Relaxed structures: NiCu2Al

In NiCu2Al, every Ni atom was replaced by Co, Ir or Pt. Each began in the structure of NiCu2Al, and the atoms and the lattice relaxed within its symmetry.

PtCu2Al (Cmmm), held on the lattice of NiCu2Al, relaxed in PBE (GPAW):
{"group": "Cmmm", "cell": {"a": 5.082, "b": 7.128, "c": 2.714}, "sites": [["Al", "2d", 0, 0, 0.5], ["Cu", "4e", 0.25, 0.25, 0], ["Pt", "2c", 0, 0.5, 0.5]]}
